Relaxed structures: ZnIn2GeO6

In ZnIn2GeO6, every In atom was replaced by Al, Sc or Ga. Each began in the structure of ZnIn2GeO6, and the atoms and the lattice relaxed within its symmetry.

ZnIn2GeO6 (P-6m2), unstable to distortion according to a learned potential, relaxed in r2SCAN (VASP):
{"group": "P-6m2", "cell": {"a": 3.4, "c": 11.973}, "sites": [["Ge", "1c", "1/3", "2/3", 0], ["In", "2g", 0, 0, 0.2589], ["O", "1a", 0, 0, 0], ["O", "1b", 0, 0, 0.5], ["O", "2h", "1/3", "2/3", 0.1487], ["O", "2i", "2/3", "1/3", 0.3174], ["Zn", "1f", "2/3", "1/3", 0.5]]}

ZnAl2GeO6 (P-6m2), unstable to distortion according to a learned potential, relaxed in r2SCAN (VASP):
{"group": "P-6m2", "cell": {"a": 3.125, "c": 12.282}, "sites": [["Al", "2g", 0, 0, 0.2467], ["Ge", "1c", "1/3", "2/3", 0], ["O", "1a", 0, 0, 0], ["O", "1b", 0, 0, 0.5], ["O", "2h", "1/3", "2/3", 0.1481], ["O", "2i", "2/3", "1/3", 0.2959], ["Zn", "1f", "2/3", "1/3", 0.5]]}

ZnAl2GeO6 (P-6m2), unstable to distortion according to a learned potential, relaxed in PBEsol (VASP):
{"group": "P-6m2", "cell": {"a": 3.135, "c": 12.197}, "sites": [["Al", "2g", 0, 0, 0.2481], ["Ge", "1c", "1/3", "2/3", 0], ["O", "1a", 0, 0, 0], ["O", "1b", 0, 0, 0.5], ["O", "2h", "1/3", "2/3", 0.1498], ["O", "2i", "2/3", "1/3", 0.2982], ["Zn", "1f", "2/3", "1/3", 0.5]]}

ZnSc2GeO6 (P-6m2), unstable to distortion according to a learned potential, relaxed in r2SCAN (VASP):
{"group": "P-6m2", "cell": {"a": 3.367, "c": 11.578}, "sites": [["Ge", "1c", "1/3", "2/3", 0], ["O", "1a", 0, 0, 0], ["O", "1b", 0, 0, 0.5], ["O", "2h", "1/3", "2/3", 0.1525], ["O", "2i", "2/3", "1/3", 0.314], ["Sc", "2g", 0, 0, 0.2626], ["Zn", "1f", "2/3", "1/3", 0.5]]}

ZnSc2GeO6 (P-6m2), unstable to distortion according to a learned potential, relaxed in PBEsol (VASP):
{"group": "P-6m2", "cell": {"a": 3.362, "c": 11.519}, "sites": [["Ge", "1c", "1/3", "2/3", 0], ["O", "1a", 0, 0, 0], ["O", "1b", 0, 0, 0.5], ["O", "2h", "1/3", "2/3", 0.1538], ["O", "2i", "2/3", "1/3", 0.3139], ["Sc", "2g", 0, 0, 0.263], ["Zn", "1f", "2/3", "1/3", 0.5]]}

ZnGa2GeO6 (P-6m2), unstable to distortion according to a learned potential, relaxed in PBEsol (VASP):
{"group": "P-6m2", "cell": {"a": 3.193, "c": 12.241}, "sites": [["Ga", "2g", 0, 0, 0.2495], ["Ge", "1c", "1/3", "2/3", 0], ["O", "1a", 0, 0, 0], ["O", "1b", 0, 0, 0.5], ["O", "2h", "1/3", "2/3", 0.1486], ["O", "2i", "2/3", "1/3", 0.304], ["Zn", "1f", "2/3", "1/3", 0.5]]}

ZnGa2GeO6 (P-6m2), held on the lattice of ZnIn2GeO6, relaxed in r2SCAN (VASP):
{"group": "P-6m2", "cell": {"a": 3.402, "c": 11.964}, "sites": [["Ga", "2g", 0, 0, 0.2545], ["Ge", "1c", "1/3", "2/3", 0], ["O", "1a", 0, 0, 0], ["O", "1b", 0, 0, 0.5], ["O", "2h", "1/3", "2/3", 0.1505], ["O", "2i", "2/3", "1/3", 0.3026], ["Zn", "1f", "2/3", "1/3", 0.5]]}

ZnGa2GeO6 (P-6m2), held on the lattice of ZnIn2GeO6, relaxed in PBEsol (VASP):
{"group": "P-6m2", "cell": {"a": 3.398, "c": 11.977}, "sites": [["Ga", "2g", 0, 0, 0.254], ["Ge", "1c", "1/3", "2/3", 0], ["O", "1a", 0, 0, 0], ["O", "1b", 0, 0, 0.5], ["O", "2h", "1/3", "2/3", 0.1512], ["O", "2i", "2/3", "1/3", 0.3038], ["Zn", "1f", "2/3", "1/3", 0.5]]}
